Relaxed structures: AgCuAl2Te4

Biaxial strain was applied to AgCuAl2Te4 in the (100) plane. Positive strain is tensile. The atoms and the rest of the lattice relaxed, so that the only stress is the imposed one.

AgCuAl2Te4 (I-4), relaxed in r2SCAN+rVV10+SOC (our DFT code):
{"group": "I-4", "cell": {"a": 6.157, "c": 12.071}, "sites": [["Ag", "2a", 0, 0, 0], ["Al", "2b", 0, 0, 0.5], ["Al", "2c", 0, 0.5, 0.25], ["Cu", "2d", 0, 0.5, 0.75], ["Te", "8g", 0.2372, 0.2447, 0.6307]]}

AgCuAl2Te4 (I-4), relaxed in optB88-vdW (CP2K):
{"group": "I-4", "cell": {"a": 6.293, "c": 12.218}, "sites": [["Ag", "2a", 0, 0, 0], ["Al", "2b", 0, 0, 0.5], ["Al", "2c", 0, 0.5, 0.25], ["Cu", "2d", 0, 0.5, 0.75], ["Te", "8g", 0.2378, 0.2398, 0.6305]]}

AgCuAl2Te4 (I-4), +1% biaxial strain in the (100) plane, relaxed in r2SCAN (our DFT code):
{"group": "C2", "cell": {"a": 8.743, "b": 12.241, "c": 6.115, "beta": 134.37}, "sites": [["Ag", "2a", 0, 0.0002, 0], ["Al", "2a", 0, 0.4999, 0], ["Al", "2b", 0, 0.7505, 0.5], ["Cu", "2b", 0, 0.2495, 0.5], ["Te", "4c", 0.2371, 0.3693, 0.9928], ["Te", "4c", 0.2428, 0.6307, 0.4802]]}

AgCuAl2Te4 (I-4), +1% biaxial strain in the (100) plane, relaxed in PBEsol (our DFT code):
{"group": "C2", "cell": {"a": 8.65, "b": 12.199, "c": 6.048, "beta": 134.36}, "sites": [["Ag", "2a", 0, 0, 0], ["Al", "2a", 0, 0.5, 0], ["Al", "2b", 0, 0.7505, 0.5], ["Cu", "2b", 0, 0.2495, 0.5], ["Te", "4c", 0.2373, 0.3695, 0.988], ["Te", "4c", 0.2481, 0.6305, 0.4858]]}

AgCuAl2Te4 (I-4), +1% biaxial strain in the (100) plane, relaxed in r2SCAN+rVV10+SOC (our DFT code):
{"group": "C2", "cell": {"a": 8.696, "b": 12.193, "c": 6.08, "beta": 134.36}, "sites": [["Ag", "2a", 0, 0.0002, 0], ["Al", "2a", 0, 0.4999, 0], ["Al", "2b", 0, 0.7506, 0.5], ["Cu", "2b", 0, 0.2494, 0.5], ["Te", "4c", 0.237, 0.3693, 0.9916], ["Te", "4c", 0.244, 0.6307, 0.4814]]}

AgCuAl2Te4 (I-4), +1% biaxial strain in the (100) plane, relaxed in optB88-vdW (CP2K):
{"group": "C2", "cell": {"a": 8.889, "b": 12.34, "c": 6.218, "beta": 134.35}, "sites": [["Ag", "2a", 0, 0.0002, 0], ["Al", "2a", 0, 0.4996, 0], ["Al", "2b", 0, 0.7499, 0.5], ["Cu", "2b", 0, 0.2507, 0.5], ["Te", "4c", 0.2382, 0.3694, 0.9979], ["Te", "4c", 0.2394, 0.6303, 0.4769]]}

AgCuAl2Te4 (I-4), +2% biaxial strain in the (100) plane, relaxed in r2SCAN (our DFT code):
{"group": "C2", "cell": {"a": 8.736, "b": 12.362, "c": 6.04, "beta": 133.73}, "sites": [["Ag", "2a", 0, 0.0003, 0], ["Al", "2a", 0, 0.4998, 0], ["Al", "2b", 0, 0.751, 0.5], ["Cu", "2b", 0, 0.249, 0.5], ["Te", "4c", 0.2369, 0.3693, 0.9921], ["Te", "4c", 0.2421, 0.6306, 0.4797]]}

AgCuAl2Te4 (I-4), +2% biaxial strain in the (100) plane, relaxed in PBEsol (our DFT code):
{"group": "C2", "cell": {"a": 8.641, "b": 12.319, "c": 5.971, "beta": 133.71}, "sites": [["Ag", "2a", 0, 0, 0], ["Al", "2a", 0, 0.5, 0], ["Al", "2b", 0, 0.751, 0.5], ["Cu", "2b", 0, 0.2491, 0.5], ["Te", "4c", 0.2371, 0.3695, 0.9872], ["Te", "4c", 0.2475, 0.6305, 0.4855]]}

AgCuAl2Te4 (I-4), +2% biaxial strain in the (100) plane, relaxed in r2SCAN+rVV10+SOC (our DFT code):
{"group": "C2", "cell": {"a": 8.687, "b": 12.314, "c": 6.003, "beta": 133.71}, "sites": [["Ag", "2a", 0, 0.0003, 0], ["Al", "2a", 0, 0.4998, 0], ["Al", "2b", 0, 0.7511, 0.5], ["Cu", "2b", 0, 0.2489, 0.5], ["Te", "4c", 0.2369, 0.3693, 0.9907], ["Te", "4c", 0.2433, 0.6306, 0.4809]]}

AgCuAl2Te4 (I-4), +2% biaxial strain in the (100) plane, relaxed in optB88-vdW (CP2K):
{"group": "C2", "cell": {"a": 8.881, "b": 12.462, "c": 6.141, "beta": 133.71}, "sites": [["Ag", "2a", 0, 0.0005, 0], ["Al", "2a", 0, 0.4995, 0], ["Al", "2b", 0, 0.7506, 0.5], ["Cu", "2b", 0, 0.2499, 0.5], ["Te", "4c", 0.238, 0.3695, 0.9967], ["Te", "4c", 0.2385, 0.6303, 0.4763]]}

AgCuAl2Te4 (I-4), +3% biaxial strain in the (100) plane, relaxed in r2SCAN (our DFT code):
{"group": "C2", "cell": {"a": 8.729, "b": 12.483, "c": 5.965, "beta": 133.09}, "sites": [["Ag", "2a", 0, 0.0004, 0], ["Al", "2a", 0, 0.4997, 0], ["Al", "2b", 0, 0.7515, 0.5], ["Cu", "2b", 0, 0.2486, 0.5], ["Te", "4c", 0.2368, 0.3693, 0.9914], ["Te", "4c", 0.2414, 0.6306, 0.4791]]}

AgCuAl2Te4 (I-4), +3% biaxial strain in the (100) plane, relaxed in PBEsol (our DFT code):
{"group": "C2", "cell": {"a": 8.631, "b": 12.44, "c": 5.893, "beta": 133.05}, "sites": [["Ag", "2a", 0, 0, 0], ["Al", "2a", 0, 0.4999, 0], ["Al", "2b", 0, 0.7513, 0.5], ["Cu", "2b", 0, 0.2488, 0.5], ["Te", "4c", 0.237, 0.3695, 0.9864], ["Te", "4c", 0.247, 0.6304, 0.4851]]}

AgCuAl2Te4 (I-4), +3% biaxial strain in the (100) plane, relaxed in r2SCAN+rVV10+SOC (our DFT code):
{"group": "C2", "cell": {"a": 8.677, "b": 12.435, "c": 5.925, "beta": 133.05}, "sites": [["Ag", "2a", 0, 0.0004, 0], ["Al", "2a", 0, 0.4997, 0], ["Al", "2b", 0, 0.7516, 0.5], ["Cu", "2b", 0, 0.2484, 0.5], ["Te", "4c", 0.2367, 0.3694, 0.9899], ["Te", "4c", 0.2427, 0.6306, 0.4804]]}

AgCuAl2Te4 (I-4), +3% biaxial strain in the (100) plane, relaxed in optB88-vdW (CP2K):
{"group": "C2", "cell": {"a": 8.876, "b": 12.585, "c": 6.066, "beta": 133.09}, "sites": [["Ag", "2a", 0, 0.0007, 0], ["Al", "2a", 0, 0.4995, 0], ["Al", "2b", 0, 0.7514, 0.5], ["Cu", "2b", 0, 0.2486, 0.5], ["Te", "4c", 0.2376, 0.6303, 0.4758], ["Te", "4c", 0.2376, 0.3696, 0.9953]]}

AgCuAl2Te4 (I-4), +3% biaxial strain in the (100) plane, other dimensions held, relaxed in r2SCAN (our DFT code):
{"group": "C2", "cell": {"a": 8.884, "b": 12.483, "c": 6.188, "beta": 134.15}, "sites": [["Ag", "2a", 0, 0.0002, 0], ["Al", "2a", 0, 0.4998, 0], ["Al", "2b", 0, 0.7506, 0.5], ["Cu", "2b", 0, 0.2495, 0.5], ["Te", "4c", 0.2373, 0.3694, 0.9946], ["Te", "4c", 0.2408, 0.6306, 0.4784]]}

AgCuAl2Te4 (I-4), +3% biaxial strain in the (100) plane, other dimensions held, relaxed in PBEsol (our DFT code):
{"group": "C2", "cell": {"a": 8.791, "b": 12.44, "c": 6.124, "beta": 134.15}, "sites": [["Ag", "2a", 0, 0, 0], ["Al", "2a", 0, 0.4999, 0], ["Al", "2b", 0, 0.7505, 0.5], ["Cu", "2b", 0, 0.2495, 0.5], ["Te", "4c", 0.2375, 0.3696, 0.989], ["Te", "4c", 0.2468, 0.6304, 0.4848]]}

AgCuAl2Te4 (I-4), +3% biaxial strain in the (100) plane, other dimensions held, relaxed in r2SCAN+rVV10+SOC (our DFT code):
{"group": "C2", "cell": {"a": 8.838, "b": 12.435, "c": 6.156, "beta": 134.15}, "sites": [["Ag", "2a", 0, 0.0002, 0], ["Al", "2a", 0, 0.4998, 0], ["Al", "2b", 0, 0.7506, 0.5], ["Cu", "2b", 0, 0.2494, 0.5], ["Te", "4c", 0.2372, 0.3694, 0.9931], ["Te", "4c", 0.2422, 0.6306, 0.4798]]}

AgCuAl2Te4 (I-4), +3% biaxial strain in the (100) plane, other dimensions held, relaxed in optB88-vdW (CP2K):
{"group": "C2", "cell": {"a": 9.035, "b": 12.585, "c": 6.293, "beta": 134.15}, "sites": [["Ag", "2a", 0, 0.0003, 0], ["Al", "2a", 0, 0.4997, 0], ["Al", "2b", 0, 0.7505, 0.5], ["Cu", "2b", 0, 0.2495, 0.5], ["Te", "4c", 0.2374, 0.6303, 0.4756], ["Te", "4c", 0.238, 0.3697, 0.9985]]}
